Relaxed structures: Nb2Ir9Rh

One point defect at a time was put into Nb2Ir9Rh: Rh vacancy; Ir vacancy (site 4 of 4). The perfect cell has 48 atoms. Its lattice was held, and the atoms relaxed.

A neutral Rh vacancy in Nb2Ir9Rh (P4/mmm), 48-atom cell, relaxed in r2SCAN:
{"group": "I4/mmm", "cell": {"a": 7.758, "c": 23.29}, "sites": [["Ir", "8h", 0.2498, 0.2498, 0.5], ["Ir", "16m", 0.2499, 0.2499, 0.1663], ["Ir", "16n", 0, 0.2484, 0.4171], ["Ir", "16n", 0, 0.2496, 0.0813], ["Ir", "16n", 0, 0.2503, 0.2498], ["Nb", "4e", 0, 0, 0.1646], ["Nb", "4e", 0, 0, 0.3338], ["Nb", "8g", 0, 0.5, 0.1634], ["Rh", "2b", 0, 0, 0.5], ["Rh", "4c", 0, 0.5, 0]]}

A neutral Rh vacancy in Nb2Ir9Rh (P4/mmm), 48-atom cell, relaxed in PBEsol:
{"group": "I4/mmm", "cell": {"a": 7.72, "c": 23.203}, "sites": [["Ir", "8h", 0.2499, 0.2499, 0.5], ["Ir", "16m", 0.25, 0.25, 0.1662], ["Ir", "16n", 0, 0.2483, 0.4173], ["Ir", "16n", 0, 0.2496, 0.0813], ["Ir", "16n", 0, 0.2503, 0.2499], ["Nb", "4e", 0, 0, 0.1648], ["Nb", "4e", 0, 0, 0.3336], ["Nb", "8g", 0, 0.5, 0.1636], ["Rh", "2b", 0, 0, 0.5], ["Rh", "4c", 0, 0.5, 0]]}

A neutral Ir vacancy (site 4 of 4) in Nb2Ir9Rh (P4/mmm), 48-atom cell, relaxed in r2SCAN:
{"group": "Imm2", "cell": {"a": 7.758, "b": 7.758, "c": 23.29}, "sites": [["Ir", "2a", 0, 0, 0.0003], ["Ir", "2a", 0, 0, 0.1691], ["Ir", "2a", 0, 0, 0.4987], ["Ir", "2a", 0, 0, 0.6678], ["Ir", "2a", 0, 0, 0.8333], ["Ir", "2b", 0, 0.5, 0.1686], ["Ir", "2b", 0, 0.5, 0.3336], ["Ir", "2b", 0, 0.5, 0.5004], ["Ir", "2b", 0, 0.5, 0.6677], ["Ir", "2b", 0, 0.5, 0.832], ["Ir", "2b", 0, 0.5, 0.9984], ["Ir", "4d", 0, 0.2488, 0.5833], ["Ir", "4d", 0, 0.2498, 0.251], ["Ir", "4d", 0, 0.2506, 0.0839], ["Ir", "4d", 0, 0.2514, 0.9166], ["Ir", "4d", 0, 0.2516, 0.7496], ["Ir", "4d", 0, 0.2518, 0.4156], ["Ir", "8e", 0.2495, 0.2505, 0.9998], ["Ir", "8e", 0.2496, 0.2472, 0.8317], ["Ir", "8e", 0.2498, 0.2499, 0.1671], ["Nb", "4c", 0.2438, 0, 0.4129], ["Nb", "4c", 0.248, 0, 0.9159], ["Nb", "4c", 0.2488, 0.5, 0.5852], ["Nb", "4c", 0.2496, 0.5, 0.0847], ["Rh", "4c", 0.2412, 0, 0.2531], ["Rh", "4c", 0.2483, 0, 0.7498]]}

A neutral Ir vacancy (site 4 of 4) in Nb2Ir9Rh (P4/mmm), 48-atom cell, relaxed in PBEsol:
{"group": "Imm2", "cell": {"a": 7.72, "b": 7.72, "c": 23.203}, "sites": [["Ir", "2a", 0, 0, 0.0004], ["Ir", "2a", 0, 0, 0.169], ["Ir", "2a", 0, 0, 0.4989], ["Ir", "2a", 0, 0, 0.6678], ["Ir", "2a", 0, 0, 0.8331], ["Ir", "2b", 0, 0.5, 0.1687], ["Ir", "2b", 0, 0.5, 0.3334], ["Ir", "2b", 0, 0.5, 0.5004], ["Ir", "2b", 0, 0.5, 0.668], ["Ir", "2b", 0, 0.5, 0.8321], ["Ir", "2b", 0, 0.5, 0.9983], ["Ir", "4d", 0, 0.249, 0.5834], ["Ir", "4d", 0, 0.2493, 0.251], ["Ir", "4d", 0, 0.2506, 0.0839], ["Ir", "4d", 0, 0.2514, 0.7496], ["Ir", "4d", 0, 0.2515, 0.9166], ["Ir", "4d", 0, 0.2518, 0.4156], ["Ir", "8e", 0.2496, 0.2505, 0.9997], ["Ir", "8e", 0.2497, 0.2474, 0.8317], ["Ir", "8e", 0.2498, 0.2498, 0.1673], ["Nb", "4c", 0.2436, 0, 0.4131], ["Nb", "4c", 0.248, 0, 0.916], ["Nb", "4c", 0.249, 0.5, 0.5849], ["Nb", "4c", 0.2497, 0.5, 0.0845], ["Rh", "4c", 0.2424, 0, 0.2528], ["Rh", "4c", 0.2486, 0, 0.7498]]}
